Relaxed structures: Ge2PBr

One point defect at a time was put into a sheet of strained Ge2PBr: Ge vacancy (5-fold site); Br vacancy; P-on-Br antisite. The perfect cell has 32 atoms. Its lattice was held, and the atoms relaxed.

A sheet of Ge2PBr, under +2% of biaxial strain in its plane, relaxed in PBEsol (GPAW):
32
Lattice="-4.505 7.6097 0 -4.505 -7.6097 0 0 0 21.5234" pbc="T T F"
Br -6.617 -3.805 6.578
Br -6.617 0 6.578
Br -2.112 0 6.578
Br -6.617 3.805 6.578
Ge -5.244 -5.707 7.84
Ge -5.244 -1.902 7.84
Ge -5.244 1.902 7.84
Ge -5.244 5.707 7.84
Ge -3.83 -3.805 9.521
Ge -8.335 0 9.521
Ge -3.83 0 9.521
Ge -3.83 3.805 9.521
P -6.835 -1.902 9.72
P -2.33 -1.902 9.72
P -6.835 1.902 9.72
P -2.33 1.902 9.72
P -4.582 -3.805 11.803
P -4.582 0 11.803
P -0.077 0 11.803
P -4.582 3.805 11.803
Ge -6.082 -1.902 12.002
Ge -1.577 -1.902 12.002
Ge -6.082 1.902 12.002
Ge -1.577 1.902 12.002
Ge -2.991 -3.805 13.683
Ge -7.496 0 13.683
Ge -2.991 0 13.683
Ge -2.991 3.805 13.683
Br -4.364 -5.707 14.945
Br -4.364 -1.902 14.945
Br -4.364 1.902 14.945
Br -4.364 5.707 14.945

A neutral Ge vacancy (5-fold site) in a sheet of Ge2PBr, under +2% of biaxial strain in its plane, 32-atom cell, relaxed in PBEsol (GPAW):
31
Lattice="-4.505 7.6097 0 -4.505 -7.6097 0 0 0 21.5234" pbc="T T F"
Br -6.385 -4.001 6.598
Br -2.105 -3.459 6.565
Br -6.61 -0.346 6.565
Br -1.88 0.196 6.598
Ge -5.24 -1.864 7.884
Ge -5.24 5.669 7.884
Ge -5.305 -5.707 8.139
Ge -3.596 -3.942 9.503
Ge -3.965 -0.058 9.526
Ge -8.101 0.137 9.503
Ge -3.965 3.863 9.526
P -6.482 1.902 9.611
P -6.861 -1.919 9.74
P -2.356 -1.886 9.74
P -2.554 1.902 9.747
P -4.629 -3.831 11.708
P -0.124 0.026 11.708
P -4.618 -0.011 11.841
P -4.618 3.816 11.841
Ge -6.113 -1.911 12.004
Ge -1.608 -1.894 12.004
Ge -6.128 1.902 11.954
Ge -1.664 1.902 11.978
Ge -3.075 -3.843 13.613
Ge -7.58 0.038 13.613
Ge -3.02 -0.011 13.697
Ge -3.02 3.816 13.697
Br -4.438 -5.707 14.894
Br -4.374 -1.914 14.946
Br -4.374 5.719 14.946
Br -4.383 1.902 14.962

A neutral Br vacancy in a sheet of Ge2PBr, under +2% of biaxial strain in its plane, 32-atom cell, spin-polarized, relaxed in PBEsol (GPAW):
31
Lattice="-4.505 7.6097 0 -4.505 -7.6097 0 0 0 21.5234" pbc="T T F"
Br -6.568 -3.667 6.614
Br -2.177 0 6.608
Br -6.568 3.667 6.614
Ge -5.27 -5.601 7.761
Ge -5.27 5.601 7.761
Ge -5.294 -1.454 7.95
Ge -5.294 1.454 7.95
Ge -3.83 -3.771 9.42
Ge -3.83 3.771 9.42
Ge -8.423 0 9.542
P -2.271 -1.929 9.71
P -6.881 -1.85 9.73
Ge -3.697 0 9.651
P -6.881 1.85 9.73
P -2.271 1.929 9.71
P -4.573 -3.779 11.738
P -4.573 3.779 11.738
P -0.105 0 11.833
P -4.577 0 11.861
Ge -6.09 -1.894 11.991
Ge -1.559 -1.938 12.005
Ge -6.09 1.894 11.991
Ge -1.559 1.938 12.005
Ge -2.993 -3.793 13.632
Ge -2.993 3.793 13.632
Ge -7.514 0 13.7
Ge -2.967 0 13.726
Br -4.375 -5.685 14.934
Br -4.375 5.685 14.934
Br -4.336 -1.893 14.953
Br -4.336 1.893 14.953

A neutral P-on-Br antisite in a sheet of Ge2PBr, under +2% of biaxial strain in its plane, 32-atom cell, relaxed in PBEsol (GPAW):
32
Lattice="-4.505 7.6097 0 -4.505 -7.6097 0 0 0 21.5234" pbc="T T F"
Br -6.661 -3.863 6.558
Br -2.111 0 6.565
Br -6.661 3.863 6.558
P -7.287 0 7.223
Ge -5.257 -5.584 7.748
Ge -5.257 5.584 7.748
Ge -5.506 -1.555 7.772
Ge -5.506 1.555 7.772
Ge -3.87 -3.812 9.483
Ge -3.817 0 9.466
Ge -3.87 3.812 9.483
Ge -7.887 0 9.583
P -2.354 -1.922 9.658
P -2.354 1.922 9.658
P -6.72 -2.021 9.839
P -6.72 2.021 9.839
P -0.142 0 11.659
P -4.516 -3.848 11.813
P -4.506 0 11.788
P -4.516 3.848 11.813
Ge -1.602 -1.921 11.934
Ge -1.602 1.921 11.934
Ge -5.96 -1.928 12.088
Ge -5.96 1.928 12.088
Ge -7.525 0 13.532
Ge -2.887 0 13.64
Ge -2.943 -3.844 13.71
Ge -2.943 3.844 13.71
Br -4.324 -5.732 14.922
Br -4.288 -1.908 14.935
Br -4.288 1.908 14.935
Br -4.324 5.732 14.922
